Relaxed structures: Al3Ni

Films of Al3Ni with (111) faces were cut to different thicknesses. Each has the bulk's composition, and bare surfaces. The in-plane lattice was held at the bulk's, and all atoms relaxed.

The (111) surface of Al3Ni (Pm-3m), 6.7 Å film, relaxed in PBE (VASP):
12
Lattice="5.4394 0 0 -2.7197 4.7106 0 0 0 17.4427" pbc="T T F"
Al 0 1.59 6.424
Al -1.343 3.916 6.424
Al 1.343 3.916 6.424
Ni 2.72 1.57 6.696
Al 1.36 0.785 8.721
Al 4.08 0.785 8.721
Ni 0 3.14 8.721
Al 2.72 3.14 8.721
Ni 0 0 10.747
Al -1.343 2.365 11.018
Al 1.343 2.365 11.018
Al 0 4.691 11.018

The (111) surface of Al3Ni (Pm-3m), 8.9 Å film, relaxed in PBE (VASP):
16
Lattice="5.4394 0 0 -2.7197 4.7106 0 0 0 19.664" pbc="T T F"
Al 0 1.594 6.425
Al -1.339 3.913 6.425
Al 1.339 3.913 6.425
Ni 2.72 1.57 6.719
Al 1.354 0.781 8.715
Al 4.086 0.781 8.715
Al 2.72 3.148 8.715
Ni 0 3.14 8.783
Ni 0 0 10.881
Al -1.353 2.359 10.949
Al 1.353 2.359 10.949
Al 0 4.703 10.949
Ni 2.72 1.57 12.945
Al 0 1.546 13.239
Al -1.381 3.938 13.239
Al 1.381 3.938 13.239

The (111) surface of Al3Ni (Pm-3m), 11.1 Å film, relaxed in PBE (VASP):
20
Lattice="5.4394 0 0 -2.7197 4.7106 0 0 0 21.8853" pbc="T T F"
Al 0 1.595 6.461
Al -1.338 3.913 6.461
Al 1.338 3.913 6.461
Ni 2.72 1.57 6.759
Al 1.35 0.779 8.729
Al 4.089 0.779 8.729
Al 2.72 3.152 8.729
Ni 0 3.14 8.823
Ni 0 0 10.943
Al 2.72 0 10.943
Al -1.36 2.355 10.943
Al 1.36 2.355 10.943
Ni 2.72 1.57 13.063
Al 0 1.559 13.156
Al -1.37 3.931 13.156
Al 1.37 3.931 13.156
Ni 0 3.14 15.127
Al 1.381 0.798 15.424
Al 4.058 0.798 15.424
Al 2.72 3.115 15.424

The (111) surface of Al3Ni (Pm-3m), 13.3 Å film, relaxed in PBE (VASP):
24
Lattice="5.4394 0 0 -2.7197 4.7106 0 0 0 24.1067" pbc="T T F"
Al 0 1.596 6.48
Al -1.337 3.913 6.48
Al 1.337 3.913 6.48
Ni 2.72 1.57 6.777
Al 1.35 0.78 8.746
Al 4.089 0.78 8.746
Al 2.72 3.151 8.746
Ni 0 3.14 8.856
Ni 0 0 10.976
Al 2.72 0.003 10.956
Al 1.362 2.354 10.956
Al 4.077 2.354 10.956
Ni 2.72 1.57 13.131
Al 0 1.568 13.151
Al -1.362 3.927 13.151
Al 1.362 3.927 13.151
Ni 0 3.14 15.25
Al 1.369 0.791 15.361
Al 4.07 0.791 15.361
Al 2.72 3.129 15.361
Ni 0 0 17.329
Al -1.337 2.368 17.627
Al 1.337 2.368 17.627
Al 0 4.685 17.627
